Computed properties of TaRhPt (Imm2)

The starting structure is a calculated one from the Alexandria database (agm003159925).

Our DFT code relaxed the cell in r2SCAN, with our DFT code's soft PAW datasets, plane waves to 500 eV, Gaussian smearing of 0.1 eV. A copy was also relaxed with the hybrid HSE06 (our DFT code).

Computing times, on virtual CPUs of a shared AMD EPYC server
Method | k-points | One run
r2SCAN (our DFT code) | 15×15×15 | 2.4 min on 1 CPU
MS-PBEl (VASP) | 15×15×15 | not given
r2SCAN+SOC (our DFT code) | 15×15×15 | 1.7 min on 2 CPUs
HSE06 (our DFT code) | 12×12×12 | 45 s on 8 CPUs
PBEsol+DMFT (w2dynamics) | 14×14×14 | not given
One run is the wall time to compute the 3-atom cell from scratch, at fixed geometry with those k-points, plus any analysis of its bands, orbitals and charges, which differs between methods. DMFT's k-points and times are for primitive cells, which can have fewer atoms, and one run covers its bands and all the iterations of its loop.

The plasma energy is the unscreened one, from the bands' slopes on the Fermi surface, which was sampled on a fine grid of its own, and not on the k-mesh. It is not the plasmon's energy, which is shifted by transitions between bands. Among metals that have been measured, Drude fits to optical data mostly come within 10% of such values for simple and noble metals. They are up to about 40% lower for transition metals and their compounds, and lower still for strongly correlated ones. The mean over directions is a root mean square. Spin-orbit coupling can matter with Pt and Ta: in tests on metals with 5d elements, it lowered the plasma energy by 5% typically and 17% at most. The resistivity is only the part that phonons cause in a perfect, ordered crystal, by the Boltzmann equation with harmonic phonons and no thermal expansion. In tests, half of 74 compounds measured 1.1 to 2 times r2SCAN's value, or 1.2 to 2.1 times PBEsol's, in part from their defects. A quarter measured more, carbides often several times as much, and a few about a third less than was computed. Spin-orbit coupling is left out, and can matter with Pt or Ta: in tests with Ta, W, Re, Ir and Pt, leaving it out put the resistivity 4 to 36% low. The mean over directions is the inverse of the mean conductivity, and is near a polycrystal's value. HSE06 tends to make a metal's bands too wide and its moments too large, so a GGA is often nearer to measurement.

The crystal is orthorhombic (Imm2). Its primitive cell in JSON:
{"lattice_angstrom": [[-2.861, 0.0, 0.0], [0.0, 3.7794, 0.0], [1.4305, -1.8897, -4.2844]], "species": ["Rh", "Ta", "Pt"], "fractional": [[0.6574, 0.6574, 0.3149], [0.0006, 0.0006, 0.0011], [0.331, 0.331, 0.662]]}

At 0 K, r2SCAN finds no imaginary vibration in a supercell of 375 atoms.

Formation energy (eV/atom): r2SCAN gives −0.654, HSE06 gives −0.778
Volume per atom (Å³): r2SCAN gives 15.44, HSE06 gives 15.48
Resistivity from phonons at 300 K (mean over directions), in μΩ cm: r2SCAN gives 21.2
Drude plasma energy (mean over directions), in eV: r2SCAN gives 5.35

It has no band gap in r2SCAN, and the states at the Fermi level are mainly Ta d and Rh d. It has none in HSE06 either. Dynamical mean-field theory (PBEsol+DMFT in w2dynamics; U = 4.5 eV and J = 0.67 eV on Rh d) describes the paramagnet at 600 K. Such results depend on U and J. The paramagnet is a Fermi liquid. It has a mass enhancement of 1.0 and no large unscreened d moment.